Relaxed structures: Hf2Pd3Au4

A uniaxial stress strained Hf2Pd3Au4 along [010]. Positive strain is tensile. Indices refer to the conventional cell of the ordered crystal (C2/m). The atoms and the rest of the lattice relaxed, so that the only stress is the imposed one.

Hf2Pd3Au4 (C2/m), relaxed in PBEsol (our DFT code):
{"group": "C2/m", "cell": {"a": 9.264, "b": 3.98, "c": 8.65, "beta": 110.95}, "sites": [["Au", "4i", 0.0028, 0, 0.3338], ["Au", "4i", 0.1658, 0.5, 0.8902], ["Hf", "4i", 0.1701, 0.5, 0.2314], ["Pd", "2a", 0, 0, 0], ["Pd", "4i", 0.1706, 0.5, 0.5594]]}

Hf2Pd3Au4 (C2/m), relaxed in GAM (VASP):
{"group": "C2/m", "cell": {"a": 9.497, "b": 4.077, "c": 8.849, "beta": 111.32}, "sites": [["Au", "4i", 0.0035, 0, 0.3347], ["Au", "4i", 0.1658, 0.5, 0.8894], ["Hf", "4i", 0.1701, 0.5, 0.2301], ["Pd", "2a", 0, 0, 0], ["Pd", "4i", 0.1696, 0.5, 0.5591]]}

Hf2Pd3Au4 (C2/m), relaxed in HSE06 (our DFT code):
{"group": "C2/m", "cell": {"a": 9.393, "b": 3.986, "c": 8.765, "beta": 111.57}, "sites": [["Au", "4i", 0.0027, 0, 0.3339], ["Au", "4i", 0.1657, 0.5, 0.8906], ["Hf", "4i", 0.1708, 0.5, 0.2325], ["Pd", "2a", 0, 0, 0], ["Pd", "4i", 0.1717, 0.5, 0.5612]]}

Hf2Pd3Au4 (C2/m), +0.8% uniaxial strain along [010], relaxed in r2SCAN (our DFT code):
{"group": "C2/m", "cell": {"a": 9.316, "b": 4.029, "c": 8.699, "beta": 110.94}, "sites": [["Au", "4i", 0.0036, 0, 0.334], ["Au", "4i", 0.1653, 0.5, 0.8903], ["Hf", "4i", 0.1706, 0.5, 0.2316], ["Pd", "2a", 0, 0, 0], ["Pd", "4i", 0.1715, 0.5, 0.5605]]}

Hf2Pd3Au4 (C2/m), +0.8% uniaxial strain along [010], relaxed in PBEsol (our DFT code):
{"group": "C2/m", "cell": {"a": 9.241, "b": 4.012, "c": 8.617, "beta": 110.96}, "sites": [["Au", "4i", 0.0031, 0, 0.3337], ["Au", "4i", 0.1657, 0.5, 0.8902], ["Hf", "4i", 0.1703, 0.5, 0.2316], ["Pd", "2a", 0, 0, 0], ["Pd", "4i", 0.1704, 0.5, 0.5592]]}

Hf2Pd3Au4 (C2/m), +0.8% uniaxial strain along [010], relaxed in GAM (VASP):
{"group": "C2/m", "cell": {"a": 9.478, "b": 4.108, "c": 8.819, "beta": 111.42}, "sites": [["Au", "4i", 0.0037, 0, 0.3347], ["Au", "4i", 0.1657, 0.5, 0.8894], ["Hf", "4i", 0.1703, 0.5, 0.2303], ["Pd", "2a", 0, 0, 0], ["Pd", "4i", 0.1693, 0.5, 0.5589]]}

Hf2Pd3Au4 (C2/m), +0.8% uniaxial strain along [010], relaxed in HSE06 (our DFT code):
{"group": "C2/m", "cell": {"a": 9.371, "b": 4.018, "c": 8.73, "beta": 111.62}, "sites": [["Au", "4i", 0.003, 0, 0.3338], ["Au", "4i", 0.1656, 0.5, 0.8906], ["Hf", "4i", 0.171, 0.5, 0.2327], ["Pd", "2a", 0, 0, 0], ["Pd", "4i", 0.1714, 0.5, 0.5609]]}

Hf2Pd3Au4 (C2/m), +1.6% uniaxial strain along [010], relaxed in r2SCAN (our DFT code):
{"group": "C2/m", "cell": {"a": 9.293, "b": 4.061, "c": 8.665, "beta": 110.94}, "sites": [["Au", "4i", 0.0039, 0, 0.334], ["Au", "4i", 0.1651, 0.5, 0.8903], ["Hf", "4i", 0.1708, 0.5, 0.2318], ["Pd", "2a", 0, 0, 0], ["Pd", "4i", 0.1712, 0.5, 0.5602]]}

Hf2Pd3Au4 (C2/m), +1.6% uniaxial strain along [010], relaxed in PBEsol (our DFT code):
{"group": "C2/m", "cell": {"a": 9.219, "b": 4.044, "c": 8.584, "beta": 110.98}, "sites": [["Au", "4i", 0.0035, 0, 0.3337], ["Au", "4i", 0.1655, 0.5, 0.8901], ["Hf", "4i", 0.1705, 0.5, 0.2318], ["Pd", "2a", 0, 0, 0], ["Pd", "4i", 0.1702, 0.5, 0.5589]]}

Hf2Pd3Au4 (C2/m), +1.6% uniaxial strain along [010], relaxed in GAM (VASP):
{"group": "C2/m", "cell": {"a": 9.459, "b": 4.14, "c": 8.789, "beta": 111.54}, "sites": [["Au", "4i", 0.004, 0, 0.3346], ["Au", "4i", 0.1655, 0.5, 0.8894], ["Hf", "4i", 0.1705, 0.5, 0.2306], ["Pd", "2a", 0, 0, 0], ["Pd", "4i", 0.169, 0.5, 0.5587]]}

Hf2Pd3Au4 (C2/m), +1.6% uniaxial strain along [010], relaxed in HSE06 (our DFT code):
{"group": "C2/m", "cell": {"a": 9.35, "b": 4.05, "c": 8.695, "beta": 111.66}, "sites": [["Au", "4i", 0.0033, 0, 0.3338], ["Au", "4i", 0.1654, 0.5, 0.8906], ["Hf", "4i", 0.1712, 0.5, 0.233], ["Pd", "2a", 0, 0, 0], ["Pd", "4i", 0.1712, 0.5, 0.5606]]}

Hf2Pd3Au4 (C2/m), +2.4% uniaxial strain along [010], relaxed in r2SCAN (our DFT code):
{"group": "C2/m", "cell": {"a": 9.272, "b": 4.093, "c": 8.632, "beta": 110.96}, "sites": [["Au", "4i", 0.0042, 0, 0.334], ["Au", "4i", 0.1649, 0.5, 0.8903], ["Hf", "4i", 0.171, 0.5, 0.2321], ["Pd", "2a", 0, 0, 0], ["Pd", "4i", 0.1709, 0.5, 0.5599]]}

Hf2Pd3Au4 (C2/m), +2.4% uniaxial strain along [010], relaxed in PBEsol (our DFT code):
{"group": "C2/m", "cell": {"a": 9.198, "b": 4.076, "c": 8.552, "beta": 110.99}, "sites": [["Au", "4i", 0.0038, 0, 0.3338], ["Au", "4i", 0.1653, 0.5, 0.8901], ["Hf", "4i", 0.1707, 0.5, 0.232], ["Pd", "2a", 0, 0, 0], ["Pd", "4i", 0.1699, 0.5, 0.5587]]}

Hf2Pd3Au4 (C2/m), +2.4% uniaxial strain along [010], relaxed in GAM (VASP):
{"group": "C2/m", "cell": {"a": 9.443, "b": 4.173, "c": 8.759, "beta": 111.69}, "sites": [["Au", "4i", 0.0043, 0, 0.3346], ["Au", "4i", 0.1654, 0.5, 0.8893], ["Hf", "4i", 0.1707, 0.5, 0.2309], ["Pd", "2a", 0, 0, 0], ["Pd", "4i", 0.1688, 0.5, 0.5585]]}

Hf2Pd3Au4 (C2/m), +2.4% uniaxial strain along [010], relaxed in HSE06 (our DFT code):
{"group": "C2/m", "cell": {"a": 9.331, "b": 4.082, "c": 8.662, "beta": 111.71}, "sites": [["Au", "4i", 0.0036, 0, 0.3338], ["Au", "4i", 0.1652, 0.5, 0.8905], ["Hf", "4i", 0.1714, 0.5, 0.2332], ["Pd", "2a", 0, 0, 0], ["Pd", "4i", 0.1709, 0.5, 0.5603]]}

Hf2Pd3Au4 (C2/m), +2.4% uniaxial strain along [010], other dimensions held, relaxed in r2SCAN (our DFT code):
{"group": "C2/m", "cell": {"a": 9.34, "b": 4.093, "c": 8.734, "beta": 110.94}, "sites": [["Au", "4i", 0.0041, 0, 0.3339], ["Au", "4i", 0.1649, 0.5, 0.8904], ["Hf", "4i", 0.1711, 0.5, 0.2322], ["Pd", "2a", 0, 0, 0], ["Pd", "4i", 0.1717, 0.5, 0.5608]]}

Hf2Pd3Au4 (C2/m), +2.4% uniaxial strain along [010], other dimensions held, relaxed in PBEsol (our DFT code):
{"group": "C2/m", "cell": {"a": 9.264, "b": 4.076, "c": 8.65, "beta": 110.95}, "sites": [["Au", "4i", 0.0037, 0, 0.3336], ["Au", "4i", 0.1654, 0.5, 0.8902], ["Hf", "4i", 0.1707, 0.5, 0.2321], ["Pd", "2a", 0, 0, 0], ["Pd", "4i", 0.1705, 0.5, 0.5594]]}

Hf2Pd3Au4 (C2/m), +2.4% uniaxial strain along [010], other dimensions held, relaxed in GAM (VASP):
{"group": "C2/m", "cell": {"a": 9.498, "b": 4.173, "c": 8.853, "beta": 111.32}, "sites": [["Au", "4i", 0.0042, 0, 0.3347], ["Au", "4i", 0.1654, 0.5, 0.8893], ["Hf", "4i", 0.1706, 0.5, 0.2308], ["Pd", "2a", 0, 0, 0], ["Pd", "4i", 0.1692, 0.5, 0.5589]]}

Hf2Pd3Au4 (C2/m), +2.4% uniaxial strain along [010], other dimensions held, relaxed in HSE06 (our DFT code):
{"group": "C2/m", "cell": {"a": 9.393, "b": 4.082, "c": 8.764, "beta": 111.57}, "sites": [["Au", "4i", 0.0035, 0, 0.3337], ["Au", "4i", 0.1652, 0.5, 0.8906], ["Hf", "4i", 0.1715, 0.5, 0.2334], ["Pd", "2a", 0, 0, 0], ["Pd", "4i", 0.1717, 0.5, 0.5613]]}
